Relaxed structures: Na3HfF8

One point defect at a time was put into Na3HfF8: F vacancy (next to 2 F and 4 Na); H interstitial. The perfect cell has 24 atoms. Its lattice was held, and the atoms relaxed.

Na3HfF8 (Cmcm), relaxed in PBE (Quantum ESPRESSO):
{"group": "Cmcm", "cell": {"a": 7.563, "b": 14.507, "c": 7.153}, "sites": [["F", "8f", 0, 0.0556, 0.5891], ["F", "8f", 0, 0.3634, 0.0325], ["F", "8g", 0.1891, 0.2568, 0.75], ["F", "8g", 0.1953, 0.4487, 0.75], ["Hf", "4c", 0, 0.353, 0.75], ["Na", "4c", 0, 0.0841, 0.25], ["Na", "8g", 0.2284, 0.3932, 0.25]]}

A neutral F vacancy (next to 2 F and 4 Na) in Na3HfF8 (Cmcm), 24-atom cell, spin-polarized, relaxed in PBE (Quantum ESPRESSO):
23
Lattice="0 0 -7.1535 -7.5631 0 0 -3.7816 7.2535 0" pbc="T T T"
F -7.563 5.203 -6.987
F -3.782 6.085 -6.184
Na -7.563 0.972 -5.482
Na -9.283 5.478 -5.49
Na -5.843 5.478 -5.49
F -5.258 0.555 -5.37
F -2.305 0.555 -5.37
Hf -3.782 1.955 -5.372
F -5.251 3.308 -5.335
F -2.312 3.308 -5.335
F -7.563 5.403 -3.876
F -3.782 1.887 -3.352
F -7.563 0.975 -2.827
F -9.038 3.919 -1.914
F -6.089 3.919 -1.914
Hf -7.563 5.264 -1.86
Na -5.493 1.743 -1.834
Na -2.07 1.743 -1.834
F -9.039 6.661 -1.742
F -6.088 6.661 -1.742
Na -3.782 6.281 -1.264
F -7.563 1.303 -0.813
F -3.782 1.942 -0.24

A neutral H interstitial in Na3HfF8 (Cmcm), 24-atom cell, spin-polarized, relaxed in PBE (Quantum ESPRESSO):
25
Lattice="0 0 -7.1535 -7.5631 0 0 -3.7816 7.2535 0" pbc="T T T"
F -7.563 5.402 -6.918
F -3.782 6.063 -6.507
F -5.257 0.595 -5.365
F -2.305 0.598 -5.365
Na -7.562 1.189 -5.365
Hf -3.782 2.001 -5.365
F -5.284 3.329 -5.365
F -2.285 3.334 -5.365
Na -9.199 5.496 -5.365
Na -5.927 5.495 -5.365
H -3.782 6.03 -5.365
F -3.782 6.063 -4.224
F -7.563 5.402 -3.812
F -3.782 2.014 -3.349
F -7.563 1.413 -2.794
Na -5.482 1.933 -1.788
Na -2.08 1.933 -1.788
F -9.059 4.11 -1.788
F -6.066 4.111 -1.788
Hf -7.563 5.435 -1.788
Na -3.781 6.415 -1.788
F -9.008 6.857 -1.788
F -6.118 6.858 -1.788
F -7.563 1.413 -0.783
F -3.782 2.014 -0.228
